Relaxed structures from a DFT study of Al on Si's site in GeSi (F-43m); ordered model

They can include metastable forms, forms that only their symmetry keeps from distorting, and reference structures, such as a clean host or a free molecule. Many lattices were held, and may come from another functional.

A supercell with the defect (1 Al, 32 Ge and 31 Si atoms, charge -1), relaxed in r2SCAN:
64
Lattice="0 11.1066 0 -11.1066 0 0 0 0 11.1066" pbc="T T T"
Ge -5.562 0.003 0.002
Ge -2.767 2.775 0.002
Ge -11.104 5.544 0.002
Ge -5.546 5.561 0.004
Ge -8.331 8.339 0.002
Ge -2.783 8.323 0.004
Al -9.719 1.387 1.389
Si -4.165 1.388 1.389
Si -6.937 4.169 1.368
Si -1.394 4.169 1.409
Si -9.719 6.941 1.389
Si -4.166 6.941 1.389
Si -6.937 9.713 1.409
Si -1.393 9.713 1.368
Ge -2.767 0.003 2.774
Ge -5.562 2.775 2.774
Ge -0.018 2.795 2.794
Ge -8.332 5.544 2.774
Ge -2.783 5.561 2.772
Ge -11.104 8.339 2.774
Ge -5.546 8.323 2.772
Ge -8.312 11.089 2.794
Si -6.937 1.367 4.17
Si -1.394 1.408 4.17
Si -9.739 4.169 4.17
Si -4.167 4.162 4.162
Si -6.945 6.939 4.162
Si -1.386 6.943 4.163
Si -9.698 9.713 4.17
Si -4.164 9.721 4.162
Ge -11.104 0.003 5.543
Ge -8.332 2.775 5.543
Ge -5.546 0.005 5.56
Ge -2.783 2.773 5.56
Ge -11.102 5.561 5.56
Ge -5.555 5.552 5.551
Ge -8.334 8.323 5.56
Ge -2.774 8.332 5.551
Si -9.719 1.388 6.942
Si -4.165 1.388 6.942
Si -6.945 4.161 6.94
Si -1.386 4.162 6.944
Si -9.719 6.941 6.942
Si -4.165 6.941 6.942
Si -6.945 9.721 6.944
Si -1.386 9.721 6.941
Ge -8.331 0.003 8.339
Ge -2.783 0.005 8.322
Ge -11.104 2.775 8.339
Ge -5.546 2.773 8.322
Ge -8.334 5.561 8.322
Ge -2.774 5.552 8.331
Ge -11.102 8.323 8.322
Ge -5.555 8.332 8.331
Si -6.937 1.408 9.714
Si -1.393 1.367 9.714
Si -9.699 4.169 9.714
Si -4.164 4.161 9.722
Si -6.945 6.942 9.722
Si -1.386 6.94 9.722
Si -9.739 9.713 9.714
Si -4.167 9.721 9.722
Ge -8.312 2.795 11.088
Ge -0.017 11.089 11.088

A supercell with the defect (1 Al, 108 Ge and 107 Si atoms, charge -1), relaxed in r2SCAN:
216
Lattice="0 16.6599 0 -16.6599 0 0 0 0 16.6599" pbc="T T T"
Ge -11.118 0.002 0.002
Ge -5.551 0.001 0
Ge -8.332 2.776 0.001
Ge -2.764 2.775 0.002
Ge -16.658 5.541 0.002
Ge -11.096 5.564 0.005
Ge -5.552 5.553 -0.001
Ge -13.884 8.328 0.001
Ge -8.326 8.334 0
Ge -2.776 8.329 -0.001
Ge -11.107 11.107 -0.001
Ge -5.557 11.103 -0.001
Ge 0.001 11.109 0
Ge -13.885 13.895 0.002
Ge -8.33 13.884 -0.001
Ge -2.788 13.872 0.005
Al -15.273 1.386 1.39
Si -9.725 1.388 1.389
Si -4.16 1.388 1.388
Si -12.489 4.171 1.368
Si -6.942 4.164 1.389
Si -1.397 4.172 1.41
Si -15.272 6.935 1.389
Si -9.711 6.949 1.387
Si -4.174 6.95 1.39
Si -12.496 9.718 1.389
Si -6.942 9.718 1.388
Si -1.388 9.718 1.389
Si -15.272 12.5 1.388
Si -9.71 12.486 1.39
Si -4.173 12.487 1.387
Si -12.487 15.263 1.41
Si -6.942 15.272 1.388
Si -1.394 15.266 1.366
Ge -8.331 0.001 2.776
Ge -2.763 0.004 2.773
Ge -11.118 2.775 2.775
Ge -5.551 2.777 2.776
Ge -0.019 2.8 2.796
Ge -13.885 5.541 2.775
Ge -8.331 5.553 2.777
Ge -2.788 5.566 2.772
Ge -11.107 8.329 2.777
Ge -5.557 8.335 2.777
Ge 0.001 8.328 2.776
Ge -13.883 11.109 2.776
Ge -8.325 11.103 2.777
Ge -2.775 11.109 2.776
Ge -16.656 13.897 2.773
Ge -11.094 13.871 2.772
Ge -5.551 13.885 2.776
Ge -13.86 16.64 2.796
Si -12.487 1.367 4.173
Si -6.942 1.388 4.165
Si -1.394 1.411 4.171
Si -15.293 4.172 4.173
Si -9.724 4.16 4.161
Si -4.164 4.166 4.167
Si -12.5 6.936 4.161
Si -6.943 6.941 4.166
Si -1.39 6.941 4.167
Si -15.272 9.718 4.165
Si -9.719 9.717 4.166
Si -4.164 9.719 4.165
Si -12.494 12.495 4.167
Si -6.941 12.495 4.165
Si -1.383 12.501 4.16
Si -15.249 15.266 4.171
Si -9.719 15.27 4.167
Si -4.159 15.277 4.159
Ge -16.656 0.004 5.54
Ge -13.885 2.775 5.541
Ge -11.094 0.005 5.565
Ge -5.551 0 5.552
Ge -8.33 2.777 5.552
Ge -2.788 2.772 5.564
Ge -16.655 5.566 5.565
Ge -11.108 5.552 5.551
Ge -5.553 5.553 5.553
Ge -13.882 8.329 5.552
Ge -8.33 8.329 5.553
Ge -2.776 8.331 5.553
Ge -11.106 11.107 5.553
Ge -5.552 11.108 5.553
Ge 0 11.109 5.552
Ge -13.888 13.872 5.564
Ge -8.329 13.884 5.553
Ge -2.774 13.886 5.55
Si -15.272 1.388 6.937
Si -4.173 1.39 6.95
Si -12.5 4.16 6.937
Si -6.943 4.165 6.942
Si -1.39 4.166 6.941
Si -9.72 6.94 6.941
Si -4.165 6.941 6.942
Si -12.495 9.717 6.942
Si -6.942 9.718 6.941
Si -1.389 9.719 6.941
Si -15.27 12.487 6.95
Si -9.719 12.495 6.942
Si -4.163 12.497 6.94
Si -12.494 15.27 6.941
Si -6.941 15.271 6.941
Si -1.383 15.277 6.935
Si -9.71 1.387 6.951
Si -15.273 6.95 6.951
Ge -13.883 0.001 8.327
Ge -8.325 0 8.334
Ge -2.775 0 8.328
Ge -11.107 2.777 8.329
Ge -5.557 2.777 8.334
Ge 0.001 2.777 8.327
Ge -13.883 5.553 8.329
Ge -8.331 5.553 8.329
Ge -2.776 5.553 8.33
Ge -11.106 8.329 8.329
Ge -5.553 8.33 8.33
Ge 0 8.335 8.334
Ge -13.883 11.103 8.334
Ge -8.33 11.107 8.33
Ge -2.776 11.108 8.329
Ge -11.106 13.884 8.33
Ge -5.552 13.884 8.329
Ge 0 13.885 8.328
Si -12.496 1.388 9.719
Si -6.942 1.389 9.719
Si -1.388 1.388 9.718
Si -15.272 4.164 9.719
Si -9.719 4.165 9.718
Si -4.165 4.165 9.719
Si -12.495 6.941 9.718
Si -6.942 6.941 9.719
Si -1.389 6.941 9.719
Si -15.271 9.718 9.719
Si -9.719 9.718 9.719
Si -4.165 9.718 9.718
Si -12.495 12.495 9.719
Si -6.942 12.495 9.718
Si -1.389 12.495 9.717
Si -15.272 15.272 9.718
Si -9.719 15.271 9.719
Si -4.164 15.271 9.717
Ge -11.107 0 11.107
Ge -5.557 0 11.102
Ge 0.001 0.001 11.108
Ge -13.884 2.776 11.109
Ge -8.326 2.777 11.103
Ge -2.776 2.777 11.107
Ge -11.107 5.553 11.107
Ge -5.553 5.553 11.107
Ge 0 5.553 11.107
Ge -13.883 8.334 11.103
Ge -8.33 8.33 11.107
Ge -2.777 8.329 11.107
Ge -11.107 11.107 11.107
Ge -5.553 11.107 11.106
Ge 0 11.103 11.102
Ge -13.882 13.884 11.107
Ge -8.33 13.883 11.107
Ge -2.776 13.884 11.105
Si -15.272 1.388 12.501
Si -9.711 1.389 12.488
Si -4.174 1.387 12.487
Si -12.495 4.165 12.497
Si -6.942 4.165 12.496
Si -1.384 4.16 12.5
Si -15.271 6.949 12.488
Si -9.719 6.941 12.496
Si -4.164 6.94 12.497
Si -12.495 9.718 12.496
Si -6.942 9.718 12.496
Si -1.389 9.717 12.496
Si -15.273 12.486 12.487
Si -9.72 12.496 12.497
Si -4.165 12.495 12.495
Si -12.5 15.276 12.5
Si -6.943 15.271 12.496
Si -1.39 15.27 12.495
Ge -13.885 0.002 13.895
Ge -8.331 0 13.883
Ge -2.789 0.005 13.87
Ge -16.658 2.775 13.895
Ge -11.096 2.771 13.872
Ge -5.552 2.777 13.884
Ge -13.888 5.564 13.872
Ge -8.33 5.553 13.884
Ge -2.775 5.552 13.885
Ge -11.107 8.33 13.884
Ge -5.553 8.329 13.883
Ge 0 8.329 13.884
Ge -13.883 11.107 13.884
Ge -8.331 11.107 13.883
Ge -2.776 11.107 13.883
Ge -16.655 13.871 13.87
Ge -11.108 13.885 13.885
Ge -5.553 13.884 13.883
Si -12.489 1.408 15.266
Si -6.942 1.388 15.273
Si -1.397 1.366 15.264
Si -15.251 4.171 15.266
Si -9.72 4.165 15.271
Si -4.16 4.16 15.277
Si -12.495 6.94 15.271
Si -6.942 6.941 15.272
Si -1.384 6.936 15.277
Si -15.272 9.718 15.273
Si -9.719 9.718 15.272
Si -4.165 9.717 15.272
Si -12.5 12.499 15.277
Si -6.942 12.495 15.272
Si -1.39 12.495 15.27
Si -15.293 15.263 15.264
Si -9.724 15.276 15.277
Si -4.164 15.27 15.27
Ge -13.863 2.797 16.639
Ge -0.019 16.64 16.636

A supercell with the defect (1 Al, 32 Ge and 31 Si atoms, charge -1), relaxed in HSE06 with r2SCAN's correction to the forces for the k-mesh:
64
Lattice="0 11.0927 0 -11.0927 0 0 0 0 11.0927" pbc="T T T"
Ge -5.555 0.003 0.001
Ge -2.763 2.772 0.001
Ge -11.09 5.538 0.001
Ge -5.538 5.555 0.003
Ge -8.321 8.33 0.001
Ge -2.78 8.313 0.003
Al -9.706 1.386 1.387
Si -4.16 1.386 1.387
Si -6.928 4.165 1.367
Si -1.392 4.164 1.407
Si -9.707 6.932 1.387
Si -4.16 6.932 1.387
Si -6.928 9.7 1.407
Si -1.393 9.699 1.368
Ge -2.763 0.003 2.77
Ge -5.555 2.772 2.77
Ge -0.019 2.792 2.792
Ge -8.321 5.538 2.77
Ge -2.78 5.554 2.768
Ge -11.09 8.329 2.771
Ge -5.538 8.313 2.768
Ge -8.3 11.074 2.792
Si -6.928 1.366 4.165
Si -1.393 1.405 4.166
Si -9.727 4.164 4.165
Si -4.162 4.156 4.157
Si -6.937 6.93 4.157
Si -1.385 6.933 4.158
Si -9.687 9.699 4.166
Si -4.159 9.708 4.158
Ge -11.09 0.002 5.537
Ge -8.321 2.772 5.536
Ge -5.548 5.545 5.543
Ge -2.771 8.322 5.544
Ge -5.538 0.005 5.553
Ge -2.78 2.77 5.553
Ge -11.088 5.554 5.553
Ge -8.323 8.313 5.553
Si -9.707 1.386 6.933
Si -4.16 1.386 6.934
Si -6.937 4.156 6.932
Si -1.384 4.156 6.935
Si -9.707 6.932 6.934
Si -4.161 6.932 6.934
Si -6.937 9.709 6.935
Si -1.385 9.708 6.932
Ge -8.321 0.003 8.328
Ge -2.78 0.005 8.312
Ge -11.089 2.772 8.328
Ge -5.538 2.77 8.311
Ge -2.77 5.545 8.321
Ge -8.323 5.555 8.311
Ge -11.088 8.313 8.312
Ge -5.548 8.322 8.321
Si -6.928 1.406 9.701
Si -1.392 1.366 9.702
Si -9.687 4.165 9.701
Si -4.159 4.156 9.71
Si -6.937 6.934 9.71
Si -1.384 6.93 9.71
Si -9.727 9.7 9.702
Si -4.162 9.709 9.71
Ge -8.299 2.794 11.072
Ge -0.019 11.074 11.074

A supercell with the defect (1 Al, 32 Ge and 31 Si atoms, charge -1), relaxed in PBEsol with r2SCAN's correction to the forces for the k-mesh:
64
Lattice="0 11.1205 0 -11.1205 0 0 0 0 11.1205" pbc="T T T"
Ge -5.57 0.002 0.002
Ge -2.77 2.778 0.002
Ge -11.118 5.551 0.002
Ge -5.552 5.568 0.004
Ge -2.787 8.334 0.004
Ge -8.342 8.35 0.002
Al -9.73 1.39 1.39
Si -4.171 1.389 1.391
Si -6.946 4.175 1.37
Si -1.396 4.174 1.411
Si -9.731 6.949 1.391
Si -4.171 6.95 1.39
Si -6.946 9.724 1.411
Si -1.395 9.725 1.37
Ge -2.77 0.003 2.777
Ge -5.57 2.778 2.778
Ge -0.017 2.798 2.797
Ge -8.342 5.551 2.778
Ge -2.787 5.569 2.775
Ge -5.552 8.334 2.775
Ge -11.117 8.35 2.777
Ge -8.322 11.103 2.797
Si -6.946 1.369 4.176
Si -1.396 1.41 4.176
Si -9.752 4.174 4.176
Si -4.172 4.166 4.168
Si -6.954 6.948 4.167
Si -1.387 6.951 4.167
Si -9.711 9.725 4.176
Si -4.169 9.733 4.167
Ge -11.117 0.003 5.55
Ge -8.342 2.778 5.55
Ge -5.552 0.005 5.567
Ge -2.787 2.776 5.567
Ge -11.115 5.569 5.567
Ge -5.562 5.559 5.558
Ge -8.344 8.334 5.567
Ge -2.777 8.343 5.557
Si -6.954 4.166 6.949
Si -1.387 9.733 6.949
Si -9.731 1.389 6.951
Si -4.171 1.39 6.951
Si -1.387 4.166 6.952
Si -9.731 6.95 6.951
Si -4.171 6.95 6.951
Si -6.954 9.733 6.952
Ge -8.342 0.003 8.35
Ge -2.787 0.005 8.332
Ge -11.118 2.778 8.35
Ge -5.553 2.776 8.333
Ge -8.344 5.568 8.332
Ge -2.778 5.559 8.342
Ge -11.115 8.334 8.332
Ge -5.562 8.343 8.342
Si -6.946 1.41 9.726
Si -1.396 1.369 9.726
Si -9.711 4.175 9.726
Si -4.169 4.166 9.734
Si -1.387 6.948 9.734
Si -6.954 6.951 9.734
Si -9.751 9.724 9.726
Si -4.172 9.733 9.734
Ge -8.321 2.799 11.102
Ge -0.017 11.103 11.102
